Relaxed structures: CsCrTe2

Films of CsCrTe2 with (11-20) faces were cut to different thicknesses. Each has the bulk's composition, and bare surfaces. Indices refer to the conventional cell of the ordered crystal (R-3m). The in-plane lattice was held at the bulk's, and all atoms relaxed.

CsCrTe2 (R-3m), spin-polarized, relaxed in PBEsol:
{"group": "R-3m", "cell": {"a": 4.135, "c": 25.144}, "sites": [["Cr", "3b", 0, 0, 0.5], ["Cs", "3a", 0, 0, 0], ["Te", "6c", 0, 0, 0.2213]]}

The (11-20) surface of CsCrTe2 (R-3m), 4.1 Å film, spin-polarized, relaxed in r2SCAN:
8
Lattice="8.9369 0.0199 0 -1.9959 7.0079 0 0 0 15.0673" pbc="T T F"
Cs -0.998 3.504 5.896
Te 2.429 1.363 6.443
Te 4.512 5.665 6.443
Cr 4.468 0.01 7.475
Cr 3.47 3.514 7.593
Te 5.51 2.161 8.624
Te 1.431 4.867 8.624
Cs 0 0 9.171

The (11-20) surface of CsCrTe2 (R-3m), 4.1 Å film, spin-polarized, relaxed in PBEsol:
8
Lattice="8.7146 -0.0001 0 -1.9616 6.8876 0 0 0 15.0673" pbc="T T F"
Cs -0.981 3.444 5.986
Te 2.4 1.334 6.39
Te 4.353 5.554 6.39
Cr 4.357 0 7.492
Cr 3.376 3.444 7.575
Te 5.334 2.11 8.677
Te 1.419 4.777 8.677
Cs 0 0 9.081

The (11-20) surface of CsCrTe2 (R-3m), 6.2 Å film, spin-polarized, relaxed in r2SCAN:
12
Lattice="8.9369 0.0199 0 -1.9959 7.0079 0 0 0 17.1346" pbc="T T F"
Cs -0.998 3.504 5.75
Te 2.608 1.832 6.448
Te 4.333 5.196 6.448
Cr 4.468 0.01 7.001
Cs 0 0 8.567
Te 5.694 1.878 8.567
Cr 3.47 3.514 8.567
Te 1.247 5.15 8.567
Cr 4.468 0.01 10.134
Te 2.608 1.832 10.687
Te 4.333 5.196 10.687
Cs -0.998 3.504 11.384

The (11-20) surface of CsCrTe2 (R-3m), 6.2 Å film, spin-polarized, relaxed in PBEsol:
12
Lattice="8.7146 -0.0001 0 -1.9616 6.8876 0 0 0 17.1346" pbc="T T F"
Cs -0.981 3.444 5.8
Te 2.553 1.802 6.495
Te 4.2 5.085 6.495
Cr 4.357 0 7.047
Cs 0 0 8.567
Te 5.552 1.845 8.567
Cr 3.376 3.444 8.567
Te 1.201 5.043 8.567
Cr 4.357 0 10.087
Te 2.553 1.802 10.64
Te 4.2 5.085 10.64
Cs -0.981 3.444 11.335

The (11-20) surface of CsCrTe2 (R-3m), 8.3 Å film, spin-polarized, relaxed in r2SCAN:
16
Lattice="8.9369 0.0199 0 -1.9959 7.0079 0 0 0 19.202" pbc="T T F"
Cs -0.998 3.504 5.817
Te 2.634 1.819 6.371
Te 4.307 5.208 6.371
Cr 4.468 0.01 6.956
Cs 0 0 8.293
Cr 3.47 3.514 8.485
Te 5.573 1.711 8.647
Te 1.368 5.317 8.647
Te 2.366 1.813 10.555
Te 4.575 5.215 10.555
Cr 4.468 0.01 10.717
Cs -0.998 3.504 10.909
Cr 3.47 3.514 12.246
Te 5.305 1.704 12.831
Te 1.636 5.323 12.831
Cs 0 0 13.385

The (11-20) surface of CsCrTe2 (R-3m), 8.3 Å film, spin-polarized, relaxed in PBEsol:
16
Lattice="8.7146 -0.0001 0 -1.9616 6.8876 0 0 0 19.202" pbc="T T F"
Cs -0.981 3.444 5.92
Te 2.579 1.809 6.447
Te 4.174 5.079 6.447
Cr 4.357 0 6.994
Cs 0 0 8.306
Cr 3.376 3.444 8.533
Te 5.431 1.662 8.676
Te 1.322 5.226 8.676
Te 2.303 1.782 10.526
Te 4.45 5.105 10.526
Cr 4.357 0 10.669
Cs -0.981 3.444 10.896
Cr 3.376 3.444 12.208
Te 5.154 1.635 12.754
Te 1.599 5.253 12.754
Cs 0 0 13.282
